Relaxed structures: Ca2FeMoO6

Films of Ca2FeMoO6 with (010) faces were cut to different thicknesses. Each has the bulk's composition, and bare surfaces. The in-plane lattice was held at the bulk's, and all atoms relaxed.

Ca2FeMoO6 (P21/c), spin-polarized, relaxed in PBEsol:
{"group": "P2_1/c", "cell": {"a": 5.35, "b": 5.521, "c": 9.308, "beta": 124.9}, "sites": [["Ca", "4e", 0.2359, 0.5539, 0.2481], ["Fe", "2a", 0, 0, 0], ["Mo", "2d", 0.5, 0, 0.5], ["O", "4e", 0.1643, 0.6982, 0.9562], ["O", "4e", 0.2582, 0.2113, 0.953], ["O", "4e", 0.342, 0.525, 0.7549]]}

The (010) surface of Ca2FeMoO6 (P21/c), 5.5 Å film, spin-polarized, relaxed in PBEsol:
20
Lattice="5.3503 -0.0002 0 -0.0252 7.6344 0 0 0 18.0933" pbc="T T F"
O 1.314 3.756 6.574
O 1.647 0.165 6.851
Ca 2.431 5.8 7.215
Ca 2.761 1.93 7.588
O 5.033 1.914 7.77
Mo 0.138 3.751 7.927
Fe 0.257 0.057 8.005
O 3.628 4.075 8.097
O 0.371 5.659 8.154
O 3.709 7.246 8.596
O 1.047 3.429 9.497
O 3.058 1.842 9.939
O 0.965 0.258 9.996
Fe 2.919 3.874 10.088
Mo 2.8 7.568 10.166
O 2.345 5.731 10.323
Ca 0.074 5.748 10.505
Ca 5.119 1.983 10.878
O 4.31 3.982 11.243
O 3.976 7.573 11.52

The (010) surface of Ca2FeMoO6 (P21/c), 8.3 Å film, spin-polarized, relaxed in PBEsol:
30
Lattice="5.3503 -0.0002 0 -0.0252 7.6344 0 0 0 20.8536" pbc="T T F"
O 1.673 0.132 6.736
O 1.542 3.695 6.736
O 4.867 1.977 7.338
Ca 2.508 5.821 7.432
Fe 0.134 0.072 7.663
O 0.156 5.639 7.706
Ca 2.663 1.828 7.837
Mo 0.084 3.687 7.807
O 3.68 4.055 8.569
O 3.702 7.408 8.762
O 1.063 0.311 9.393
O 0.931 3.411 9.394
Ca 5.248 5.862 10.011
Mo 2.675 0 10.427
O 3.086 1.906 10.403
Fe 2.663 3.817 10.427
O 2.239 5.728 10.45
Ca 0.077 1.772 10.843
O 4.394 4.223 11.459
O 4.262 7.323 11.46
O 1.623 0.226 12.092
O 1.645 3.579 12.285
Mo 5.241 3.947 13.047
Ca 2.662 5.806 13.016
O 5.169 1.995 13.148
Fe 5.191 7.562 13.191
Ca 2.817 1.813 13.422
O 0.459 5.657 13.515
O 3.784 3.939 14.118
O 3.652 7.502 14.118

The (010) surface of Ca2FeMoO6 (P21/c), 11.0 Å film, spin-polarized, relaxed in PBEsol:
40
Lattice="5.3503 -0.0002 0 -0.0252 7.6344 0 0 0 23.6139" pbc="T T F"
O 1.426 3.743 6.632
O 1.631 0.125 6.755
O 4.884 1.957 7.386
Ca 2.476 5.822 7.447
Fe 0.141 0.058 7.752
Ca 2.657 1.854 7.766
Mo 0.077 3.693 7.815
O 0.197 5.646 7.886
O 3.622 4.029 8.421
O 3.695 7.414 8.734
O 0.965 3.38 9.361
O 1.072 0.324 9.455
Ca -0.003 5.813 10.2
O 3.182 1.907 10.271
Mo 2.744 0.053 10.39
Fe 2.77 3.811 10.395
O 2.322 5.747 10.405
Ca 0.089 1.852 10.886
O 4.262 7.34 11.536
O 4.367 4.141 11.559
O 1.704 0.324 12.055
O 1.599 3.523 12.078
Ca 2.752 5.669 12.728
O 5.01 1.929 13.209
Mo 0.056 3.871 13.224
Fe 0.082 7.628 13.219
O 0.494 5.724 13.343
Ca 2.685 1.995 13.414
O 3.734 4.141 14.159
O 3.628 7.197 14.253
O 1.033 3.597 14.88
O 0.959 0.212 15.193
O 2.885 1.828 15.728
Ca 5.32 5.671 15.848
Mo 2.74 7.51 15.799
Fe 2.804 3.875 15.862
Ca 5.164 2.005 16.167
O 2.196 5.774 16.228
O 4.293 3.942 16.859
O 4.088 7.56 16.982
